Relaxed structures: SnGe7

Biaxial strain was applied to SnGe7 in the (001) plane. Positive strain is tensile. Indices refer to the conventional cell of the ordered crystal (Pmm2). On the hexagonal axes of the simpler crystal in which Ge and Sn aren't told apart, (001) is of the type {10-10}. The atoms and the rest of the lattice relaxed, so that the only stress is the imposed one.

SnGe7 (Pmm2), -1.6% biaxial strain in the (001) plane, relaxed in PBE (GPAW):
{"group": "Pmm2", "cell": {"a": 4.079, "b": 13.418, "c": 7.248}, "sites": [["Ge", "2g", 0, 0.0943, 0.6632], ["Ge", "2g", 0, 0.1684, 0.3509], ["Ge", "2g", 0, 0.3523, 0.3385], ["Ge", "2g", 0, 0.408, 0.6688], ["Ge", "2h", 0.5, 0.1599, 0.8193], ["Ge", "2h", 0.5, 0.3457, 0.831], ["Ge", "2h", 0.5, 0.4067, 0.1627], ["Sn", "2h", 0.5, 0.103, 0.1656]]}

SnGe7 (Pmm2), -0.8% biaxial strain in the (001) plane, relaxed in PBE (GPAW):
{"group": "Pmm2", "cell": {"a": 4.112, "b": 13.528, "c": 7.211}, "sites": [["Ge", "2g", 0, 0.0943, 0.6636], ["Ge", "2g", 0, 0.1687, 0.3497], ["Ge", "2g", 0, 0.3521, 0.3377], ["Ge", "2g", 0, 0.4082, 0.6695], ["Ge", "2h", 0.5, 0.1602, 0.8188], ["Ge", "2h", 0.5, 0.3456, 0.8303], ["Ge", "2h", 0.5, 0.4069, 0.1634], ["Sn", "2h", 0.5, 0.1027, 0.1669]]}

SnGe7 (Pmm2), +0.8% biaxial strain in the (001) plane, relaxed in PBE (GPAW):
{"group": "Pmm2", "cell": {"a": 4.179, "b": 13.746, "c": 7.156}, "sites": [["Ge", "2g", 0, 0.0943, 0.6644], ["Ge", "2g", 0, 0.1692, 0.3478], ["Ge", "2g", 0, 0.3517, 0.3367], ["Ge", "2g", 0, 0.4086, 0.6706], ["Ge", "2h", 0.5, 0.1606, 0.8178], ["Ge", "2h", 0.5, 0.3454, 0.8293], ["Ge", "2h", 0.5, 0.4073, 0.1645], ["Sn", "2h", 0.5, 0.1022, 0.1688]]}

SnGe7 (Pmm2), +1.6% biaxial strain in the (001) plane, relaxed in PBE (GPAW):
{"group": "Pmm2", "cell": {"a": 4.212, "b": 13.855, "c": 7.127}, "sites": [["Ge", "2g", 0, 0.0944, 0.6653], ["Ge", "2g", 0, 0.1693, 0.3468], ["Ge", "2g", 0, 0.3515, 0.3358], ["Ge", "2g", 0, 0.4087, 0.6709], ["Ge", "2h", 0.5, 0.1608, 0.8174], ["Ge", "2h", 0.5, 0.3453, 0.8286], ["Ge", "2h", 0.5, 0.4075, 0.1649], ["Sn", "2h", 0.5, 0.102, 0.1703]]}

SnGe7 (Pmm2), +1.6% biaxial strain in the (001) plane, other dimensions held, relaxed in PBE (GPAW):
{"group": "Pmm2", "cell": {"a": 4.212, "b": 13.855, "c": 7.186}, "sites": [["Ge", "2g", 0, 0.0945, 0.6648], ["Ge", "2g", 0, 0.169, 0.3473], ["Ge", "2g", 0, 0.3514, 0.3363], ["Ge", "2g", 0, 0.4086, 0.6704], ["Ge", "2h", 0.5, 0.1608, 0.8179], ["Ge", "2h", 0.5, 0.3455, 0.829], ["Ge", "2h", 0.5, 0.4073, 0.1648], ["Sn", "2h", 0.5, 0.1022, 0.1695]]}
